Relaxed structures: Pb2ZrNbO6

Hydrostatic pressure was applied to Pb2ZrNbO6. The atoms and the lattice relaxed at each pressure.

Pb2ZrNbO6 (P4/mmm), at 5 GPa, relaxed in PBEsol (Quantum ESPRESSO):
{"group": "P4/mmm", "cell": {"a": 4.054, "c": 8.118}, "sites": [["Nb", "1d", 0.5, 0.5, 0.5], ["O", "2e", 0, 0.5, 0.5], ["O", "2f", 0, 0.5, 0], ["O", "2h", 0.5, 0.5, 0.2559], ["Pb", "2g", 0, 0, 0.2484], ["Zr", "1c", 0.5, 0.5, 0]]}

Pb2ZrNbO6 (P4/mmm), at 10 GPa, relaxed in PBEsol (Quantum ESPRESSO):
{"group": "P4/mmm", "cell": {"a": 4.023, "c": 8.054}, "sites": [["Nb", "1d", 0.5, 0.5, 0.5], ["O", "2e", 0, 0.5, 0.5], ["O", "2f", 0, 0.5, 0], ["O", "2h", 0.5, 0.5, 0.2556], ["Pb", "2g", 0, 0, 0.2482], ["Zr", "1c", 0.5, 0.5, 0]]}

Pb2ZrNbO6 (P4/mmm), at 20 GPa, relaxed in PBEsol (Quantum ESPRESSO):
{"group": "P4/mmm", "cell": {"a": 3.968, "c": 7.944}, "sites": [["Nb", "1d", 0.5, 0.5, 0.5], ["O", "2e", 0, 0.5, 0.5], ["O", "2f", 0, 0.5, 0], ["O", "2h", 0.5, 0.5, 0.2551], ["Pb", "2g", 0, 0, 0.2479], ["Zr", "1c", 0.5, 0.5, 0]]}
